Computed properties of Sn5CdTeSe5 (Cm)

This crystal was derived from Sn5GeSe6 (C2/m) by replacing Ge by Cd, then replacing 16.7% of the Se by Te in an ordered pattern.

Method
Structure relaxed by r2SCAN in the program VASP. Also run on that structure: the hybrid HSE06 (VASP). Relaxed separately: PBEsol (GPAW).

Computing times, on virtual CPUs of a shared Intel Xeon server
Method | k-points | One run
r2SCAN (VASP) | 5×5×4 | not given
r2SCAN (GPAW) | 5×5×4 | 22 min on 8 CPUs
PBEsol (GPAW) | 5×5×4 | 3.4 min on 6 CPUs
B1WC (VASP) | 2×2×2 | not given
HSE06 (VASP) | 3×3×2 | not given
One run is the wall time to compute the 12-atom cell from scratch, at fixed geometry with those k-points, plus any analysis of its bands, orbitals and charges, which differs between methods. Semilocal runs correct the energies, forces and stresses of B1WC (VASP) for a coarse k-mesh, and a single run's time leaves them out.

Spin-orbit coupling is left out of the properties listed below, though the crystal holds Te.

Structure
The crystal is monoclinic (Cm). Its primitive cell in POSCAR format:
Sn5CdTeSe5
1.0
3.6644 -6.392 -0.0154
3.6644 6.392 -0.0154
-2.4653 0 7.2269
Cd Te Se Sn
1 1 5 5
Direct
0.5177 0.5177 0.5075
0.2536 0.2536 0.7352
0.7308 0.7308 0.2378
0.9053 0.5747 0.7197
0.1069 0.413 0.2402
0.413 0.1069 0.2402
0.5747 0.9053 0.7197
0.0053 0.0053 0.0237
0.6677 0.3403 0.0239
0.3403 0.6677 0.0239
0.8156 0.1692 0.5141
0.1692 0.8156 0.5141

Stability
At 0 K, the machine-learned potential PET-MAD-S 1.6 finds almost no stiffness against one strain.

Properties
Property | Method and value
Band gap (eV) | r2SCAN gives 0.49, HSE06 gives 0.70, PBEsol gives 0.00
Formation energy (eV/atom) | r2SCAN gives −0.414, PBEsol gives −0.403
Volume per atom (Å³) | r2SCAN gives 28.17, PBEsol gives 26.40
Harmonic-mean electron mass (m_e) | r2SCAN gives 0.200
Harmonic-mean hole mass (m_e) | r2SCAN gives 0.18

In r2SCAN the gap is indirect; the valence edge is mainly Se p and Sn s; the conduction edge is mainly Sn p and Cd s.